MgCdCu (P4/nmm)

MgCdCu was built from MgAgCu (P4/nmm) by replacing Ag by Cd.

Method
The geometry is from r2SCAN (our DFT code, 500 eV cutoff) under symmetry constraints. Values from PBEsol (our DFT code) follow a separate relaxation.

Computing times, on virtual CPUs of a shared AMD EPYC server
Method | k-points | One run
r2SCAN (our DFT code) | 12×12×4 | 62 s on 1 CPU
PBEsol (our DFT code) | 12×12×4 | 32 s on 1 CPU
SCAN+rVV10 (VASP) | 12×12×4 | not given
r2SCAN+SOC (our DFT code) | 12×12×4 | 60 s on 2 CPUs
HSE06 (our DFT code) | 10×10×3 | 33 s on 4 CPUs
HISS+SOC (our DFT code) | 10×10×3 | 71 s on 16 CPUs
One run is the wall time to compute the 6-atom cell from scratch, at fixed geometry with those k-points, plus any analysis of its bands, orbitals and charges, which differs between methods.

The plasma energy is the unscreened one, from the bands' slopes on the Fermi surface, which was sampled on a fine grid of its own, and not on the k-mesh. It is not the plasmon's energy, which is shifted by transitions between bands. Among metals that have been measured, Drude fits to optical data mostly come within 10% of such values for simple and noble metals. They are up to about 40% lower for transition metals and their compounds, and lower still for strongly correlated ones. The mean over directions is a root mean square. The product ρλ of resistivity and mean free path follows from the Fermi surface alone, which was sampled on a fine grid of its own, and not on the k-mesh. It assumes one mean free path λ for all electrons, and gives neither ρ nor λ by itself. The smaller it is, the less resistivity a thin film's or wire's surfaces add. As a guide to real films it is rough: among metals that have been measured, fits to resistivity against thickness match it for some, and are larger for most, at times tenfold. The mean over directions is a harmonic one.

Structure
Tetragonal, P4/nmm (No. 129, origin choice 1), with a = 3.147 Å, c = 10.515 Å
Mg 2c (1/2, 0, 0.2037)
Cu 2c (0, 1/2, 0.0526)
Cd 2c (0, 1/2, 0.4009)

Properties
Property | Method and value
Formation energy (eV/atom) | r2SCAN gives −0.046, PBEsol gives −0.055
Volume per atom (Å³) | r2SCAN gives 17.35, PBEsol gives 17.05
Drude plasma energy (mean over directions), in eV | r2SCAN gives 7.75, PBEsol gives 7.70
Resistivity times mean free path, ρλ (mean over directions), in 10⁻¹⁶ Ω m² | r2SCAN gives 10.58, PBEsol gives 10.36

It has no band gap in r2SCAN. It has none in HSE06 or HISS+SOC either.

Stability
At 0 K, PBEsol finds an imaginary vibration in a supercell of 192 atoms, which may only come from too few k-points.